Relaxed structures: ZrSnSe4

Biaxial strain was applied to ZrSnSe4 in the (100) plane. Positive strain is tensile. Indices refer to the conventional cell of the ordered crystal (P2/m). On the hexagonal axes of the simpler crystal in which Zr and Sn aren't told apart, (100) is of the type {0001}. The atoms and the rest of the lattice relaxed, so that the only stress is the imposed one.

ZrSnSe4 (P2/m), -3% biaxial strain in the (100) plane, relaxed in PBE+D3(BJ) (VASP):
{"group": "P2/m", "cell": {"a": 6.177, "b": 3.657, "c": 6.509, "beta": 91.15}, "sites": [["Se", "2m", 0.268, 0, 0.6634], ["Se", "2n", 0.2648, 0.5, 0.1751], ["Sn", "1a", 0, 0, 0], ["Zr", "1f", 0, 0.5, 0.5]]}

ZrSnSe4 (P2/m), -1.5% biaxial strain in the (100) plane, relaxed in PBE+D3(BJ) (VASP):
{"group": "P2/m", "cell": {"a": 6.067, "b": 3.713, "c": 6.61, "beta": 91.8}, "sites": [["Se", "2m", 0.2682, 0, 0.6655], ["Se", "2n", 0.2651, 0.5, 0.1771], ["Sn", "1a", 0, 0, 0], ["Zr", "1f", 0, 0.5, 0.5]]}

ZrSnSe4 (P2/m), +1.5% biaxial strain in the (100) plane, relaxed in PBE+D3(BJ) (VASP):
{"group": "P2/m", "cell": {"a": 5.898, "b": 3.826, "c": 6.811, "beta": 92.46}, "sites": [["Se", "2m", 0.2662, 0, 0.6666], ["Se", "2n", 0.2642, 0.5, 0.1789], ["Sn", "1a", 0, 0, 0], ["Zr", "1f", 0, 0.5, 0.5]]}

ZrSnSe4 (P2/m), +3% biaxial strain in the (100) plane, relaxed in PBE+D3(BJ) (VASP):
{"group": "P2/m", "cell": {"a": 5.817, "b": 3.883, "c": 6.912, "beta": 92.75}, "sites": [["Se", "2m", 0.2647, 0, 0.6673], ["Se", "2n", 0.2638, 0.5, 0.1806], ["Sn", "1a", 0, 0, 0], ["Zr", "1f", 0, 0.5, 0.5]]}

ZrSnSe4 (P2/m), +3% biaxial strain in the (100) plane, other dimensions held, relaxed in PBE+D3(BJ) (VASP):
{"group": "P2/m", "cell": {"a": 5.98, "b": 3.883, "c": 6.912, "beta": 92.22}, "sites": [["Se", "2m", 0.2588, 0, 0.6655], ["Se", "2n", 0.2578, 0.5, 0.1784], ["Sn", "1a", 0, 0, 0], ["Zr", "1f", 0, 0.5, 0.5]]}
